Computed properties of Au4Al5 (P-1)

Au4Al5 was modelled from Ag4Al5 (P-1) by replacing Ag by Au.

r2SCAN: meta-GGA DFT (our DFT code), gave the structure
PBEsol: plane-wave DFT (our DFT code), relaxed for itself
BEEF-vdW: plane-wave DFT (VASP), relaxed for itself

Computing times, on virtual CPUs of a shared AMD EPYC server
Method | k-points | One run
r2SCAN (our DFT code) | 7×8×5 | 85 s on 1 CPU
r2SCAN (VASP) | 7×8×5 | not given
PBEsol (our DFT code) | 7×8×5 | 60 s on 1 CPU
BEEF-vdW (VASP) | 7×8×5 | not given
r2SCAN (our DFT code, second run) | 7×8×5 | 83 s on 2 CPUs
HSE12s+SOC (our DFT code) | 7×8×5 | 4.5 min on 16 CPUs
HSE06 (our DFT code) | 7×8×5 | 53 s on 6 CPUs
One run is the wall time to compute the 9-atom cell from scratch, at fixed geometry with those k-points, plus any analysis of its bands, orbitals and charges, which differs between methods.

BEEF-vdW is a GGA with nonlocal correlation for dispersion forces, fitted with surface chemistry in mind. The density of states is a broadened average over interpolated bands, and can be 20% or more from the value at the Fermi level itself.

{"space_group": "P-1 (No. 2)", "abc_angstrom": [4.97, 5.175, 7.096], "angles": [69.01, 88.47, 61.42], "sites": [["Al", "1a", 0, 0, 0], ["Al", "2i", 0.2423, 0.1935, 0.6539], ["Al", "2i", 0.6613, 0.6757, 0.0044], ["Au", "2i", 0.0847, 0.1384, 0.3088], ["Au", "2i", 0.4097, 0.4733, 0.3153]]}

At 0 K, PBEsol finds no imaginary vibration at the zone centre.

Method | Formation energy (eV/atom) | Volume per atom (Å³) | Density of states at E_F (states/eV per atom) | Highest phonon at Γ (cm⁻¹)
r2SCAN | −0.253 | 16.36 | 0.25 | n/a
PBEsol | −0.296 | 16.19 | 0.26 | 354
BEEF-vdW | −0.206 | 17.12 | 0.28 | n/a

It has no band gap in r2SCAN. It has none in HSE12s+SOC or HSE06 either. The machine-learned potential MACE-MPA-0 has no result, as it relaxes the crystal to another structure. The force field EAM has no result, as it relaxes the crystal to another structure.